Relaxed structures: TiSiC2

In TiSiC2, every Ti atom was replaced by Zr or Hf. Each began in the structure of TiSiC2, and the atoms and the lattice relaxed within its symmetry.

HfSiC2 (P63mc), held on the lattice of TiSiC2, relaxed in PBEsol (VASP):
{"group": "P6_3mc", "cell": {"a": 3.221, "c": 10.287}, "sites": [["C", "2a", 0, 0, 0.0177], ["C", "2b", "1/3", "2/3", 0.7357], ["Hf", "2a", 0, 0, 0.3091], ["Si", "2b", "1/3", "2/3", 0.5614]]}
